Magnetic moments of Na10EuPb12 (I-43m)

The starting structure is that of Na10SrSn12 (I-43m), with Sr replaced by Eu, and Sn replaced by Pb.

Method
VASP relaxed the atoms and the lattice in PBE+U, with PBE PAW potentials (Na_pv, Eu, Pb_d), a 520 eV cutoff, Gaussian smearing of 0.1 eV, U = 6 eV on Eu f and 3×3×3 k-points along the computed cell's own vectors. The spins are collinear and spin–orbit coupling is left out, so no moment has an orbital part. An atom's moment is the part within a sphere round it, so the atoms' moments needn't add up to the cell's.

Computing times, on virtual CPUs of a shared Intel Xeon server
Method | k-points | Work | Runs | Total CPU time
PBE+U (VASP) | 3×3×3 | 1 cell of 23 atoms, relaxed | 2 | 66 min
A total includes any relaxation, mostly from another method's geometry, and further runs for band edges, spin states, other properties or references, whose cells and meshes can differ.

The PBE+U formation energy is against the pure elements, each relaxed by the same method, and has no fitted corrections. In a test on known compounds, such values lay typically 0.05 eV per atom from measured enthalpies, and over 0.18 in one case of ten. It doesn't show whether the crystal is stable against other compounds.

Structure
The crystal is cubic (I-43m). Its 23-atom cell in JSON:
{"lattice_angstrom": [[-5.7968, 5.7968, 5.7968], [5.7968, -5.7968, 5.7968], [5.7968, 5.7968, -5.7968]], "species": ["Na", "Na", "Na", "Na", "Na", "Na", "Na", "Na", "Na", "Na", "Eu", "Pb", "Pb", "Pb", "Pb", "Pb", "Pb", "Pb", "Pb", "Pb", "Pb", "Pb", "Pb"], "fractional": [[0.25, 0.5, 0.75], [0.3796, 0.3796, 0.3796], [0.0, 0.6204, 0.0], [0.6204, 0.0, 0.0], [0.0, 0.0, 0.6204], [0.75, 0.5, 0.25], [0.25, 0.75, 0.5], [0.75, 0.25, 0.5], [0.5, 0.25, 0.75], [0.5, 0.75, 0.25], [0.0, 0.0, 0.0], [0.6198, 0.6198, 0.8119], [0.0, 0.1921, 0.3802], [0.1921, 0.0, 0.3802], [0.8079, 0.1881, 0.8079], [0.1881, 0.8079, 0.8079], [0.8119, 0.6198, 0.6198], [0.0, 0.3802, 0.1921], [0.3802, 0.0, 0.1921], [0.6198, 0.8119, 0.6198], [0.1921, 0.3802, 0.0], [0.3802, 0.1921, 0.0], [0.8079, 0.8079, 0.1881]]}

Spin moments in μB, in the same order of atoms:
PBE+U: 0.00 0.00 0.00 0.00 0.00 0.00 0.00 0.00 0.00 0.00 6.75 0.00 0.00 0.00 0.00 0.00 0.00 0.00 0.00 0.00 0.00 0.00 0.00

Results
Property | Method and value
Net spin moment of the 23-atom cell | PBE+U gives 7.00 μB
Formation energy | PBE+U gives −0.193 eV/atom
Volume | PBE+U gives 33.88 Å³ per atom

In PBE+U the state given has parallel spins, and a gap at the computed k-points. Its spins started with sizes of 7 μB on Eu. The crystal was relaxed from a start with parallel spins. No other order was tried, so the true one is left open. The relaxation kept the symmetry of the atoms and their starting spins. Any distortions of under 0.02 Å were then averaged out.